Computed properties of InGa5P6 (Cm)

The starting structure is that of GaP (P6_3mc), with 1/6 of the Ga replaced by In in one ordered arrangement.

Method
Structure relaxed by PBE in the program VASP. Also run on that structure: the hybrid HSE06@PBE (GPAW). Relaxed separately: the machine-learned potential MACE-MPA-0+D3(BJ).

Computing times, on virtual CPUs of a shared server
Method | k-points | One run
PBE (VASP) | 6×4×6 | not given
r2SCAN (GPAW) | 6×4×6 | 16 min on 4 CPUs
HSE06@PBE (GPAW) | 4×2×4 | 9.2 min on 2 CPUs
MACE-MPA-0+D3(BJ) | n/a | under 1 s on 1 CPU
One run is the wall time to compute the 12-atom cell from scratch, at fixed geometry with those k-points, plus any analysis of its bands, orbitals and charges, which differs between methods.

The formation energy's elemental references include orthorhombic P.

Structure
The crystal is monoclinic (Cm). Its primitive cell in POSCAR format:
InGa5P6
1.0
0 0 -3.9312
-0.0001 6.4773 0
10.2353 0 -1.9656
P Ga In
6 5 1
Direct
0.438 0.1303 0.1241
0.8884 0.6292 0.2231
0.7777 0.1285 0.4446
0.2231 0.6288 0.5538
0.1183 0.1342 0.7634
0.5549 0.6048 0.8902
0.4423 0.4997 0.1153
0.8861 0.0013 0.2278
0.778 0.5016 0.4441
0.2252 0.0003 0.5496
0.113 0.4993 0.7741
0.555 0.998 0.8899

Properties
Property | Method and value
Band gap (eV) | PBE gives 1.05, HSE06@PBE gives 1.80
Formation energy (eV/atom) | PBE gives −0.368, MACE-MPA-0+D3(BJ) gives −0.352
Volume per atom (Å³) | PBE gives 21.72, MACE-MPA-0+D3(BJ) gives 21.22
Bulk modulus (GPa) | MACE-MPA-0+D3(BJ) gives 84
Harmonic-mean electron mass (m_e) | PBE gives 0.133

In PBE the gap is direct; the valence edge is mainly P p; the conduction edge is mainly Ga s and P s.

Stability
At 0 K, MACE-MPA-0+D3(BJ) finds no imaginary vibration in a supercell of 48 atoms.